Relaxed structures: Eu2PI

Films of Eu2PI with (11-20) faces were cut to different thicknesses. Each has the bulk's composition, and bare surfaces. The in-plane lattice was held at the bulk's, and all atoms relaxed.

The (11-20) surface of Eu2PI (R-3m), 4.3 Å film, spin-polarized, relaxed in PBEsol:
8
Lattice="7.816 0.0001 0 -2.3313 7.0163 0 0 0 15.1343" pbc="T T F"
I 3.908 0 6.159
P -1.166 3.508 6.729
Eu 1.122 1.879 6.759
Eu 4.363 5.137 6.759
P 0 0 8.405
Eu 5.528 1.629 8.375
Eu -0.044 5.387 8.375
I 2.742 3.508 8.976

The (11-20) surface of Eu2PI (R-3m), 4.3 Å film, spin-polarized, relaxed in r2SCAN:
8
Lattice="8.0519 0.0056 0 -2.3967 7.2131 0 0 0 15.1343" pbc="T T F"
I 4.026 0.003 6.171
Eu 1.116 1.935 6.746
P -1.198 3.607 6.731
Eu 4.539 5.284 6.746
P 0 0 8.404
Eu 5.737 1.677 8.388
Eu -0.082 5.541 8.388
I 2.828 3.609 8.963

The (11-20) surface of Eu2PI (R-3m), 6.4 Å film, spin-polarized, relaxed in PBEsol:
12
Lattice="7.816 0.0001 0 -2.3313 7.0163 0 0 0 17.2686" pbc="T T F"
I 3.908 0 6.393
Eu 0.983 1.741 6.597
P -1.166 3.508 6.591
Eu 4.502 5.276 6.597
P 0 0 8.634
Eu 5.572 1.847 8.634
I 2.742 3.508 8.634
Eu -0.087 5.169 8.634
Eu 0.983 1.741 10.672
P -1.166 3.508 10.677
Eu 4.502 5.276 10.672
I 3.908 0 10.876

The (11-20) surface of Eu2PI (R-3m), 6.4 Å film, spin-polarized, relaxed in r2SCAN:
12
Lattice="8.0519 0.0056 0 -2.3967 7.2131 0 0 0 17.2686" pbc="T T F"
I 4.026 0.003 6.355
Eu 0.976 1.807 6.555
P -1.198 3.607 6.557
Eu 4.68 5.411 6.555
P 0 0 8.634
Eu 5.763 1.904 8.634
I 2.828 3.609 8.634
Eu -0.107 5.315 8.634
Eu 0.976 1.807 10.714
P -1.198 3.607 10.711
Eu 4.68 5.411 10.714
I 4.026 0.003 10.914

The (11-20) surface of Eu2PI (R-3m), 8.5 Å film, spin-polarized, relaxed in PBEsol:
16
Lattice="7.816 0.0001 0 -2.3313 7.0163 0 0 0 19.403" pbc="T T F"
I 3.908 0 6.398
P -1.166 3.508 6.58
Eu 1.017 1.747 6.659
Eu 4.468 5.27 6.659
P 0 0 8.622
Eu 5.597 1.848 8.564
Eu -0.113 5.168 8.564
I 2.742 3.508 8.661
I 3.908 0 10.742
Eu 1.053 1.66 10.839
P -1.166 3.508 10.781
Eu 4.432 5.356 10.839
Eu 5.634 1.762 12.744
Eu -0.149 5.255 12.744
P 0 0 12.823
I 2.742 3.508 13.005

The (11-20) surface of Eu2PI (R-3m), 8.5 Å film, spin-polarized, relaxed in r2SCAN:
16
Lattice="8.0519 0.0056 0 -2.3967 7.2131 0 0 0 19.403" pbc="T T F"
I 4.026 0.003 6.348
P -1.198 3.607 6.523
Eu 1.019 1.814 6.58
Eu 4.636 5.405 6.58
Eu 5.794 1.908 8.534
Eu -0.139 5.311 8.534
P 0 0 8.565
I 2.828 3.609 8.617
I 4.026 0.003 10.786
P -1.198 3.607 10.838
Eu 1.059 1.704 10.868
Eu 4.596 5.514 10.868
Eu 5.835 1.798 12.823
Eu -0.179 5.421 12.823
P 0 0 12.88
I 2.828 3.609 13.055
